Relaxed structures: W2MoN3

Biaxial strain was applied to W2MoN3 in the (0001) plane. Positive strain is tensile. The atoms and the rest of the lattice relaxed, so that the only stress is the imposed one.

W2MoN3 (P3m1), relaxed in PBE (VASP):
{"group": "P3m1", "cell": {"a": 2.93, "c": 19.179}, "sites": [["Mo", "1b", "1/3", "2/3", 0.117], ["Mo", "1c", "2/3", "1/3", 0.2804], ["N", "1b", "1/3", "2/3", 0.0126], ["N", "1b", "1/3", "2/3", 0.3417], ["N", "1b", "1/3", "2/3", 0.6771], ["N", "1c", "2/3", "1/3", 0.177], ["N", "1c", "2/3", "1/3", 0.509], ["N", "1c", "2/3", "1/3", 0.8451], ["W", "1b", "1/3", "2/3", 0.4454], ["W", "1b", "1/3", "2/3", 0.7815], ["W", "1c", "2/3", "1/3", 0.6135], ["W", "1c", "2/3", "1/3", 0.9495]]}

W2MoN3 (P3m1), -2% biaxial strain in the (0001) plane, relaxed in PBE (VASP):
{"group": "P3m1", "cell": {"a": 2.872, "c": 19.447}, "sites": [["Mo", "1b", "1/3", "2/3", 0.1163], ["Mo", "1c", "2/3", "1/3", 0.2799], ["N", "1b", "1/3", "2/3", 0.013], ["N", "1b", "1/3", "2/3", 0.3422], ["N", "1b", "1/3", "2/3", 0.6776], ["N", "1c", "2/3", "1/3", 0.1775], ["N", "1c", "2/3", "1/3", 0.5095], ["N", "1c", "2/3", "1/3", 0.8456], ["W", "1b", "1/3", "2/3", 0.4451], ["W", "1b", "1/3", "2/3", 0.7811], ["W", "1c", "2/3", "1/3", 0.6132], ["W", "1c", "2/3", "1/3", 0.9491]]}

W2MoN3 (P3m1), -1% biaxial strain in the (0001) plane, relaxed in PBE (VASP):
{"group": "P3m1", "cell": {"a": 2.901, "c": 19.312}, "sites": [["Mo", "1b", "1/3", "2/3", 0.1166], ["Mo", "1c", "2/3", "1/3", 0.2801], ["N", "1b", "1/3", "2/3", 0.0128], ["N", "1b", "1/3", "2/3", 0.3419], ["N", "1b", "1/3", "2/3", 0.6774], ["N", "1c", "2/3", "1/3", 0.1773], ["N", "1c", "2/3", "1/3", 0.5092], ["N", "1c", "2/3", "1/3", 0.8454], ["W", "1b", "1/3", "2/3", 0.4452], ["W", "1b", "1/3", "2/3", 0.7813], ["W", "1c", "2/3", "1/3", 0.6134], ["W", "1c", "2/3", "1/3", 0.9493]]}

W2MoN3 (P3m1), +1% biaxial strain in the (0001) plane, relaxed in PBE (VASP):
{"group": "P3m1", "cell": {"a": 2.96, "c": 19.043}, "sites": [["Mo", "1b", "1/3", "2/3", 0.1174], ["Mo", "1c", "2/3", "1/3", 0.2807], ["N", "1b", "1/3", "2/3", 0.0124], ["N", "1b", "1/3", "2/3", 0.3415], ["N", "1b", "1/3", "2/3", 0.6768], ["N", "1c", "2/3", "1/3", 0.1768], ["N", "1c", "2/3", "1/3", 0.5087], ["N", "1c", "2/3", "1/3", 0.8449], ["W", "1b", "1/3", "2/3", 0.4456], ["W", "1b", "1/3", "2/3", 0.7817], ["W", "1c", "2/3", "1/3", 0.6137], ["W", "1c", "2/3", "1/3", 0.9498]]}

W2MoN3 (P3m1), +2% biaxial strain in the (0001) plane, relaxed in PBE (VASP):
{"group": "P3m1", "cell": {"a": 2.989, "c": 18.897}, "sites": [["Mo", "1b", "1/3", "2/3", 0.1179], ["Mo", "1c", "2/3", "1/3", 0.2811], ["N", "1b", "1/3", "2/3", 0.0122], ["N", "1b", "1/3", "2/3", 0.3411], ["N", "1b", "1/3", "2/3", 0.6765], ["N", "1c", "2/3", "1/3", 0.1765], ["N", "1c", "2/3", "1/3", 0.5083], ["N", "1c", "2/3", "1/3", 0.8446], ["W", "1b", "1/3", "2/3", 0.4458], ["W", "1b", "1/3", "2/3", 0.7819], ["W", "1c", "2/3", "1/3", 0.614], ["W", "1c", "2/3", "1/3", 0.9501]]}

W2MoN3 (P3m1), +2% biaxial strain in the (0001) plane, other dimensions held, relaxed in PBE (VASP):
{"group": "P3m1", "cell": {"a": 2.989, "c": 19.178}, "sites": [["Mo", "1b", "1/3", "2/3", 0.1176], ["Mo", "1c", "2/3", "1/3", 0.2809], ["N", "1b", "1/3", "2/3", 0.0122], ["N", "1b", "1/3", "2/3", 0.3415], ["N", "1b", "1/3", "2/3", 0.6767], ["N", "1c", "2/3", "1/3", 0.1766], ["N", "1c", "2/3", "1/3", 0.5085], ["N", "1c", "2/3", "1/3", 0.8447], ["W", "1b", "1/3", "2/3", 0.4457], ["W", "1b", "1/3", "2/3", 0.7818], ["W", "1c", "2/3", "1/3", 0.6139], ["W", "1c", "2/3", "1/3", 0.9498]]}
